Crystal record: Al2TaVO8 (Cm)

Al2TaVO8 was derived from Al2TaNbO8 (Cm; itself made from AlNbO4 by substitution) by replacing Nb by V.

How was it computed?
Structure relaxed by PBEsol in a DFT program. Also run on that structure: r2SCAN+rVV10. Relaxed separately: the machine-learned potential PET-OMat-S.

Computing times, on virtual CPUs of a shared Intel Xeon (Granite Rapids) server
Method | k-points | One run
PBEsol | 7×7×4 | 2.1 min on 1 CPU
r2SCAN+rVV10 | 7×7×4 | 4.1 min on 2 CPUs
PET-OMat-S | n/a | under 1 s on 1 CPU
One run is the wall time to compute the 12-atom cell from scratch, at fixed geometry with those k-points, plus any analysis of its bands, orbitals and charges, which differs between methods.

In PBEsol, the valence edge lies off the points of symmetry and was only roughly located, which at times puts the hole mass 10% or more off.

Where are the atoms?
Monoclinic, Cm (No. 8), with a = 12.001 Å, b = 3.697 Å, c = 6.393 Å, β = 108.0°
O 2a (0.6418, 0, 0.196), 2a (0.3658, 0, 0.800), 2a (0.2629, 0, 0.143), 2a (0.7395, 0, 0.853), 2a (0.1397, 0, 0.525), 2a (0.8592, 0, 0.495), 2a (0.0489, 0, 0.855), 2a (0.9401, 0, 0.142)
Al 2a (0.2064, 0, 0.817), 2a (0.7979, 0, 0.177)
V 2a (0.8962, 0, 0.766)
Ta 2a (0.1017, 0, 0.230)

What does the calculation predict?
Band gap (eV): PBEsol gives 2.28, r2SCAN+rVV10 gives 2.54
Formation energy (eV/atom): PBEsol gives −2.816
Volume per atom (Å³): PBEsol gives 11.24, PET-OMat-S gives 11.61
Bulk modulus (GPa): PET-OMat-S gives 167
Harmonic-mean hole mass (m_e): PBEsol gives 3.20, r2SCAN+rVV10 gives 3.20
Highest TO phonon at Γ (cm⁻¹): PBEsol gives 983, PET-OMat-S gives 968

In PBEsol the gap is nearly direct; the valence edge is mainly O p; the conduction edge is mainly V d.

What is known of its stability?
At 0 K, PBEsol finds it unstable, with imaginary vibration at the zone centre (down to 111i cm⁻¹).